Relaxed structures: HfNbN2

In HfNbN2, every Hf atom was replaced by Ti, Zr or Mo. Each began in the structure of HfNbN2, and the atoms and the lattice relaxed within its symmetry.

MoNbN2 (P4/mmm), held on the lattice of HfNbN2, spin-polarized, relaxed in PBEsol (Quantum ESPRESSO):
{"group": "P4/mmm", "cell": {"a": 3.138, "c": 4.44}, "sites": [["Mo", "1b", 0, 0, 0.5], ["N", "1a", 0, 0, 0], ["N", "1d", 0.5, 0.5, 0.5], ["Nb", "1c", 0.5, 0.5, 0]]}
